Relaxed structures: NbWMoC3

In NbWMoC3, one C atom in 12 (next to 3 Mo and 3 Nb) was replaced by B or N. All runs used one cell of 24 atoms, in which the atoms and the lattice relaxed.

NbWMoC3 (P3m1), relaxed in PBE (VASP):
{"group": "P3m1", "cell": {"a": 2.959, "c": 8.571}, "sites": [["C", "1b", "1/3", "2/3", 0.166], ["C", "1b", "1/3", "2/3", 0.4916], ["C", "1b", "1/3", "2/3", 0.8425], ["Mo", "1a", 0, 0, 0.0011], ["Nb", "1a", 0, 0, 0.6672], ["W", "1a", 0, 0, 0.3317]]}

B substituting for C (next to 3 Mo and 3 Nb) in NbWMoC3 (P3m1), 1 in 12, relaxed in PBE (VASP):
{"group": "P3m1", "cell": {"a": 5.932, "c": 8.6}, "sites": [["B", "1a", 0, 0, 0.8439], ["C", "1a", 0, 0, 0.1646], ["C", "1a", 0, 0, 0.4914], ["C", "3d", 0.0004, 0.5002, 0.4905], ["C", "3d", 0.0011, 0.5005, 0.1678], ["C", "3d", 0.5002, 0.0005, 0.8424], ["Mo", "1b", "1/3", "2/3", 0.0013], ["Mo", "3d", 0.3373, 0.1686, 0.0023], ["Nb", "1b", "1/3", "2/3", 0.6679], ["Nb", "3d", 0.336, 0.168, 0.6653], ["W", "1b", "1/3", "2/3", 0.3317], ["W", "3d", 0.3317, 0.1658, 0.3314]]}

N substituting for C (next to 3 Mo and 3 Nb) in NbWMoC3 (P3m1), 1 in 12, relaxed in PBE (VASP):
{"group": "P3m1", "cell": {"a": 5.906, "c": 8.569}, "sites": [["C", "1a", 0, 0, 0.1657], ["C", "1a", 0, 0, 0.4921], ["C", "3d", 0.0003, 0.5001, 0.8427], ["C", "3d", 0.5003, 0.0007, 0.4922], ["C", "3d", 0.501, 0.0021, 0.1649], ["Mo", "1b", "1/3", "2/3", 0.0014], ["Mo", "3d", 0.3333, 0.1667, 0.0016], ["N", "1a", 0, 0, 0.8405], ["Nb", "1b", "1/3", "2/3", 0.6671], ["Nb", "3d", 0.3339, 0.1669, 0.667], ["W", "1b", "1/3", "2/3", 0.3321], ["W", "3d", 0.3336, 0.1668, 0.332]]}
